Computed properties of HfVNb2N4 (P2/m)

This crystal was modelled from HfTiNb2N4 (P2/m; itself made from TiN by substitution) by replacing Ti by V.

How was it computed?
PBEsol: plane-wave DFT (VASP), gave the structure
SevenNet-0: machine-learned potential, relaxed for itself
r2SCAN+rVV10: meta-GGA DFT (VASP), at the PBEsol geometry

Computing times, on virtual CPUs of a shared server
Method | k-points | One run
PBEsol (VASP) | 8×13×8 | 3.5 min on 12 CPUs
r2SCAN+rVV10 (VASP) | 8×13×8 | 16 min on 16 CPUs
SevenNet-0 | n/a | under 1 s on 1 CPU
One run is the wall time to compute the 8-atom cell from scratch, at fixed geometry with those k-points, plus any analysis of its bands, orbitals and charges, which differs between methods.

A machine-learned potential finds that this structure, once disturbed, distorts and gains at least 20 meV per atom. The density of states is a broadened average over interpolated bands, and can be 20% or more from the value at the Fermi level itself. The spins were started parallel, and another order may lie lower. A review of the runs doubts the spin moment per atom and density of states from r2SCAN+rVV10 (VASP), as the run may have ended in a false, metastable or unconverged electronic or spin state.

Where are the atoms?
The crystal is monoclinic (P2/m). Its primitive cell in extended XYZ format, in Å:
8
Lattice="0 5.2911 0.0092 3.0695 0 0 0 -1.7782 -5.0591" pbc="T T T"
N 0 -0.052 -3.737
N 0 3.565 -1.313
N 1.535 2.672 -3.755
N 1.535 0.841 -1.295
V 1.535 -0.889 -2.53
Nb 0 0 0
Nb 1.535 2.646 0.005
Hf 0 1.756 -2.525

What does the calculation predict?
Formation energy (eV/atom): PBEsol gives −1.380, SevenNet-0 gives −1.136
Spin moment per atom (μB): PBEsol gives 0.07, r2SCAN+rVV10 gives 0.01
Volume per atom (Å³): PBEsol gives 10.26, SevenNet-0 gives 10.65
Bulk modulus (GPa): SevenNet-0 gives 290
Density of states at E_F (states/eV per atom): PBEsol gives 0.54, r2SCAN+rVV10 gives 0.53

It has no band gap in PBEsol, and the states at the Fermi level are mainly V d and Nb d. Local-orbital PBE in the program CP2K has no result, as it didn't converge within the allowed steps.

What is known of its stability?
At 0 K, SevenNet-0 finds it unstable, with imaginary vibration at the zone centre (down to 126i cm⁻¹).